Relaxed structures: CsLiTiF6

In CsLiTiF6, every Ti atom was replaced by Zr, Sn or Hf. Each began in the structure of CsLiTiF6, and the atoms and the lattice relaxed within its symmetry.

CsLiTiF6 (P312), relaxed in LDA (Quantum ESPRESSO):
{"group": "P312", "cell": {"a": 5.135, "c": 6.23}, "sites": [["Cs", "1a", 0, 0, 0], ["F", "6l", 0.3984, 0.0167, 0.3274], ["Li", "1d", "1/3", "2/3", 0.5], ["Ti", "1f", "2/3", "1/3", 0.5]]}

CsLiSnF6 (P312), relaxed in PBEsol (our DFT code):
{"group": "P312", "cell": {"a": 5.42, "c": 6.473}, "sites": [["Cs", "1a", 0, 0, 0], ["F", "6l", 0.3892, 0.0116, 0.3262], ["Li", "1d", "1/3", "2/3", 0.5], ["Sn", "1f", "2/3", "1/3", 0.5]]}

CsLiSnF6 (P312), relaxed in LDA (Quantum ESPRESSO):
{"group": "P312", "cell": {"a": 5.262, "c": 6.324}, "sites": [["Cs", "1a", 0, 0, 0], ["F", "6l", 0.3831, 0.0038, 0.324], ["Li", "1d", "1/3", "2/3", 0.5], ["Sn", "1f", "2/3", "1/3", 0.5]]}

CsLiHfF6 (P312), relaxed in PBEsol (our DFT code):
{"group": "P312", "cell": {"a": 5.465, "c": 6.427}, "sites": [["Cs", "1a", 0, 0, 0], ["F", "6l", 0.396, 0.0084, 0.3226], ["Hf", "1f", "2/3", "1/3", 0.5], ["Li", "1d", "1/3", "2/3", 0.5]]}

CsLiHfF6 (P312), relaxed in LDA (Quantum ESPRESSO):
{"group": "P312", "cell": {"a": 5.305, "c": 6.269}, "sites": [["Cs", "1a", 0, 0, 0], ["F", "6l", 0.3899, 0.0016, 0.3206], ["Hf", "1f", "2/3", "1/3", 0.5], ["Li", "1d", "1/3", "2/3", 0.5]]}

CsLiSnF6 (P312), held on the lattice of CsLiTiF6, relaxed in r2SCAN (our DFT code):
{"group": "P312", "cell": {"a": 5.25, "c": 6.488}, "sites": [["Cs", "1a", 0, 0, 0], ["F", "6l", 0.382, 0.0049, 0.3273], ["Li", "1d", "1/3", "2/3", 0.5], ["Sn", "1f", "2/3", "1/3", 0.5]]}

CsLiSnF6 (P312), held on the lattice of CsLiTiF6, relaxed in PBEsol (our DFT code):
{"group": "P312", "cell": {"a": 5.29, "c": 6.382}, "sites": [["Cs", "1a", 0, 0, 0], ["F", "6l", 0.3841, 0.0055, 0.3234], ["Li", "1d", "1/3", "2/3", 0.5], ["Sn", "1f", "2/3", "1/3", 0.5]]}

CsLiSnF6 (P312), held on the lattice of CsLiTiF6, relaxed in LDA (Quantum ESPRESSO):
{"group": "P312", "cell": {"a": 5.135, "c": 6.231}, "sites": [["Cs", "1a", 0, 0, 0], ["F", "6l", 0.0021, 0.3803, 0.3211], ["Li", "1d", "1/3", "2/3", 0.5], ["Sn", "1f", "2/3", "1/3", 0.5]]}
